Relaxed structures: Ba2Sn

A uniaxial stress strained Ba2Sn along [001]. Positive strain is tensile. The atoms and the rest of the lattice relaxed, so that the only stress is the imposed one.

Ba2Sn (Pnma), +1.5% uniaxial strain along [001], relaxed in PBE (GPAW):
{"group": "Pnma", "cell": {"a": 8.776, "b": 5.666, "c": 10.875}, "sites": [["Ba", "4c", 0.0213, 0.25, 0.3228], ["Ba", "4c", 0.1537, 0.25, 0.9218], ["Sn", "4c", 0.2466, 0.25, 0.6054]]}

Ba2Sn (Pnma), +3% uniaxial strain along [001], relaxed in PBE (GPAW):
{"group": "Pnma", "cell": {"a": 8.724, "b": 5.647, "c": 11.036}, "sites": [["Ba", "4c", 0.021, 0.25, 0.3236], ["Ba", "4c", 0.1545, 0.25, 0.9222], ["Sn", "4c", 0.2452, 0.25, 0.6067]]}

Ba2Sn (Pnma), +4.5% uniaxial strain along [001], relaxed in PBE (GPAW):
{"group": "Pnma", "cell": {"a": 8.68, "b": 5.627, "c": 11.197}, "sites": [["Ba", "4c", 0.0203, 0.25, 0.3247], ["Ba", "4c", 0.1551, 0.25, 0.9222], ["Sn", "4c", 0.2441, 0.25, 0.6078]]}

Ba2Sn (Pnma), +4.5% uniaxial strain along [001], other dimensions held, relaxed in PBE (GPAW):
{"group": "Pnma", "cell": {"a": 8.832, "b": 5.685, "c": 11.197}, "sites": [["Ba", "4c", 0.0187, 0.25, 0.327], ["Ba", "4c", 0.152, 0.25, 0.9216], ["Sn", "4c", 0.2452, 0.25, 0.6064]]}
